Relaxed structures: BePbAs2

In BePbAs2, a fraction x of the As atoms was replaced by P. Every composition used one cell of 8 atoms with 4 of these sites, and the atoms and the lattice relaxed.

BePbAsP (R3m), relaxed in PBEsol:
{"group": "R3m", "cell": {"a": 3.911, "c": 19.839}, "sites": [["As", "3a", 0, 0, 0.1065], ["Be", "3a", 0, 0, 0.9904], ["P", "3a", 0, 0, 0.6418], ["Pb", "3a", 0, 0, 0.5112]]}

BePbP2 (R3m), relaxed in PBEsol:
{"group": "R3m", "cell": {"a": 3.867, "c": 19.211}, "sites": [["Be", "3a", 0, 0, 0.9933], ["P", "3a", 0, 0, 0.1068], ["P", "3a", 0, 0, 0.6419], ["Pb", "3a", 0, 0, 0.508]]}
